Relaxed structures: LiAg3O2

In LiAg3O2, a fraction x of the Li atoms was replaced by Cu. Every composition used one cell of 12 atoms with 2 of these sites, and the atoms and the lattice relaxed.

CuAg3O2 (Ibam), unstable to distortion according to a learned potential, relaxed in PBE (VASP):
{"group": "Ibam", "cell": {"a": 6.565, "b": 9.231, "c": 5.98}, "sites": [["Ag", "4c", 0, 0, 0], ["Ag", "8e", 0.25, 0.25, 0.25], ["Cu", "4b", 0, 0.5, 0.25], ["O", "8j", 0.1907, 0.423, 0]]}
